Relaxed structures: AuSnBi2

Films of AuSnBi2 with (100) faces were cut to different thicknesses. Each has the bulk's composition, and bare surfaces. Indices refer to the conventional cell of the ordered crystal (Pmmn). On the tetragonal axes of the simpler crystal in which Sn and Au aren't told apart, (100) is of the type {100}. The in-plane lattice was held at the bulk's, and all atoms relaxed.

AuSnBi2 (started in Pmmn), relaxed in PBEsol:
{"group": "P4/nmm", "origin": 2, "cell": {"a": 3.961, "c": 14.264}, "sites": [["Au", "2c", 0.25, 0.25, 0.8884], ["Bi", "2c", 0.25, 0.25, 0.4144], ["Bi", "2c", 0.25, 0.25, 0.691], ["Sn", "2c", 0.25, 0.25, 0.0834]]}

The (100) surface of AuSnBi2 (Pmmn), 3.9 Å film, relaxed in r2SCAN:
8
Lattice="3.999 0 0 0 14.5702 0 0 0 14.9548" pbc="T T F"
Sn 0 0.652 6.303
Bi 0 9.956 6.43
Bi 0 6.091 6.783
Au 0 12.606 7.289
Au 1.999 1.965 7.666
Bi 1.999 8.479 8.172
Bi 1.999 4.614 8.524
Sn 1.999 13.918 8.652

The (100) surface of AuSnBi2 (Pmmn), 3.9 Å film, relaxed in PBEsol:
8
Lattice="3.9646 0 0 0 14.2598 0 0 0 14.9548" pbc="T T F"
Sn 0 0.651 6.288
Bi 0 9.681 6.497
Bi 0 6.043 6.694
Au 0 12.325 7.3
Au 1.982 1.935 7.655
Bi 1.982 8.216 8.261
Bi 1.982 4.579 8.458
Sn 1.982 13.609 8.667

The (100) surface of AuSnBi2 (Pmmn), 5.9 Å film, relaxed in r2SCAN:
12
Lattice="3.999 0 0 0 14.5702 0 0 0 16.9097" pbc="T T F"
Bi 0 9.813 5.956
Sn 0 0.752 6.619
Au 0 12.587 6.573
Bi 0 6.522 6.993
Au 1.999 1.445 8.455
Bi 1.999 4.498 8.455
Bi 1.999 10.099 8.455
Sn 1.999 13.157 8.455
Bi 0 6.522 9.916
Sn 0 0.752 10.291
Au 0 12.587 10.337
Bi 0 9.813 10.953

The (100) surface of AuSnBi2 (Pmmn), 5.9 Å film, relaxed in PBEsol:
12
Lattice="3.9646 0 0 0 14.2598 0 0 0 16.9097" pbc="T T F"
Bi 0 9.55 5.89
Sn 0 0.725 6.637
Au 0 12.24 6.651
Bi 0 6.443 6.992
Au 1.982 1.512 8.455
Bi 1.982 4.402 8.455
Bi 1.982 9.87 8.455
Sn 1.982 12.962 8.455
Bi 0 6.443 9.917
Sn 0 0.725 10.273
Au 0 12.24 10.259
Bi 0 9.55 11.02

The (100) surface of AuSnBi2 (Pmmn), 7.8 Å film, relaxed in r2SCAN:
16
Lattice="3.999 0 0 0 14.5702 0 0 0 18.8645" pbc="T T F"
Bi 0 9.884 5.719
Bi 0 6.025 6.724
Sn 0 0.583 6.79
Au 0 12.339 6.944
Bi 1.999 8.647 7.665
Au 1.999 1.699 8.303
Bi 1.999 4.584 8.518
Sn 1.999 13.269 8.577
Sn 0 1.301 10.287
Bi 0 9.986 10.347
Au 0 12.871 10.561
Bi 0 5.923 11.199
Au 1.999 2.231 11.92
Bi 1.999 8.545 12.14
Sn 1.999 13.987 12.075
Bi 1.999 4.686 13.146

The (100) surface of AuSnBi2 (Pmmn), 7.8 Å film, relaxed in PBEsol:
16
Lattice="3.9646 0 0 0 14.2598 0 0 0 18.8645" pbc="T T F"
Bi 0 9.531 5.749
Bi 0 6.096 6.73
Sn 0 0.419 6.757
Au 0 11.916 7.073
Bi 1.982 8.532 7.865
Au 1.982 1.62 8.197
Bi 1.982 4.474 8.46
Sn 1.982 12.911 8.693
Sn 0 1.349 10.171
Bi 0 9.786 10.405
Au 0 12.64 10.667
Bi 0 5.728 11
Au 1.982 2.344 11.791
Bi 1.982 8.164 12.135
Sn 1.982 13.84 12.108
Bi 1.982 4.728 13.116
